Relaxed structures: Ca2AuN

In Ca2AuN, every Ca atom was replaced by Mg, Sr or Ba. Each began in the structure of Ca2AuN, and the atoms and the lattice relaxed within its symmetry.

Ca2AuN (R-3m), relaxed in WC (SIESTA):
{"group": "R-3m", "cell": {"a": 3.564, "c": 21.428}, "sites": [["Au", "3a", 0, 0, 0], ["Ca", "6c", 0, 0, 0.2247], ["N", "3b", 0, 0, 0.5]]}

Mg2AuN (R-3m), relaxed in PBEsol (Quantum ESPRESSO):
{"group": "R-3m", "cell": {"a": 3.17, "c": 19.712}, "sites": [["Au", "3a", 0, 0, 0], ["Mg", "6c", 0, 0, 0.2196], ["N", "3b", 0, 0, 0.5]]}

Mg2AuN (R-3m), relaxed in WC (SIESTA):
{"group": "R-3m", "cell": {"a": 3.195, "c": 19.781}, "sites": [["Au", "3a", 0, 0, 0], ["Mg", "6c", 0, 0, 0.22], ["N", "3b", 0, 0, 0.5]]}

Sr2AuN (R-3m), relaxed in WC (SIESTA):
{"group": "R-3m", "cell": {"a": 3.788, "c": 22.553}, "sites": [["Au", "3a", 0, 0, 0], ["N", "3b", 0, 0, 0.5], ["Sr", "6c", 0, 0, 0.2273]]}

Ba2AuN (R-3m), relaxed in PBEsol (Quantum ESPRESSO):
{"group": "R-3m", "cell": {"a": 4.008, "c": 23.405}, "sites": [["Au", "3a", 0, 0, 0], ["Ba", "6c", 0, 0, 0.2303], ["N", "3b", 0, 0, 0.5]]}

Ba2AuN (R-3m), relaxed in WC (SIESTA):
{"group": "R-3m", "cell": {"a": 3.986, "c": 23.706}, "sites": [["Au", "3a", 0, 0, 0], ["Ba", "6c", 0, 0, 0.23], ["N", "3b", 0, 0, 0.5]]}

Sr2AuN (R-3m), held on the lattice of Ca2AuN, relaxed in r2SCAN (VASP):
{"group": "R-3m", "cell": {"a": 3.643, "c": 21.171}, "sites": [["Au", "3a", 0, 0, 0], ["N", "3b", 0, 0, 0.5], ["Sr", "6c", 0, 0, 0.2297]]}

Sr2AuN (R-3m), held on the lattice of Ca2AuN, relaxed in PBEsol (Quantum ESPRESSO):
{"group": "R-3m", "cell": {"a": 3.58, "c": 21.142}, "sites": [["Au", "3a", 0, 0, 0], ["N", "3b", 0, 0, 0.5], ["Sr", "6c", 0, 0, 0.23]]}

Sr2AuN (R-3m), held on the lattice of Ca2AuN, relaxed in WC (SIESTA):
{"group": "R-3m", "cell": {"a": 3.564, "c": 21.428}, "sites": [["Au", "3a", 0, 0, 0], ["N", "3b", 0, 0, 0.5], ["Sr", "6c", 0, 0, 0.2297]]}
